Relaxed structures: HfSe2

In HfSe2, one Hf atom in 9 was replaced by Mo or Pb. All runs used one cell of 27 atoms, in which the atoms and the lattice relaxed.

HfSe2 (P-3m1), relaxed in r2SCAN+rVV10:
{"group": "P-3m1", "cell": {"a": 3.757, "c": 6.245}, "sites": [["Hf", "1a", 0, 0, 0], ["Se", "2d", "1/3", "2/3", 0.7509]]}

HfSe2 (P-3m1), relaxed in rVV10:
{"group": "P-3m1", "cell": {"a": 3.801, "c": 6.237}, "sites": [["Hf", "1a", 0, 0, 0], ["Se", "2d", "1/3", "2/3", 0.2539]]}

Mo substituting for Hf in HfSe2 (P-3m1), 1 in 9, spin-polarized, relaxed in r2SCAN+rVV10:
{"group": "R-3m", "cell": {"a": 11.165, "c": 18.761}, "sites": [["Hf", "6c", 0, 0, 0.3319], ["Hf", "18f", 0, 0.3296, 0], ["Mo", "3a", 0, 0, 0], ["Se", "18h", 0.1088, 0.2175, 0.9164], ["Se", "18h", 0.1098, 0.5549, 0.9165], ["Se", "18h", 0.1111, 0.5555, 0.2498]]}

Mo substituting for Hf in HfSe2 (P-3m1), 1 in 9, spin-polarized, relaxed in rVV10:
{"group": "R-3m", "cell": {"a": 11.29, "c": 18.735}, "sites": [["Hf", "6c", 0, 0, 0.3318], ["Hf", "18f", 0, 0.3293, 0], ["Mo", "3a", 0, 0, 0], ["Se", "18h", 0.1084, 0.2168, 0.9147], ["Se", "18h", 0.1098, 0.5549, 0.9149], ["Se", "18h", 0.1109, 0.5555, 0.2482]]}

Pb substituting for Hf in HfSe2 (P-3m1), 1 in 9, relaxed in r2SCAN+rVV10:
{"group": "R-3m", "cell": {"a": 11.364, "c": 18.479}, "sites": [["Hf", "6c", 0, 0, 0.3348], ["Hf", "18f", 0, 0.3361, 0], ["Pb", "3a", 0, 0, 0], ["Se", "18h", 0.0953, 0.5477, 0.5806], ["Se", "18h", 0.1101, 0.2201, 0.2495], ["Se", "18h", 0.1111, 0.2222, 0.5824]]}

Pb substituting for Hf in HfSe2 (P-3m1), 1 in 9, relaxed in rVV10:
{"group": "R-3m", "cell": {"a": 11.513, "c": 18.471}, "sites": [["Hf", "6c", 0, 0, 0.3349], ["Hf", "18f", 0, 0.336, 0], ["Pb", "3a", 0, 0, 0], ["Se", "18h", 0.0917, 0.5458, 0.5785], ["Se", "18h", 0.1099, 0.2199, 0.248], ["Se", "18h", 0.1111, 0.2222, 0.5807]]}
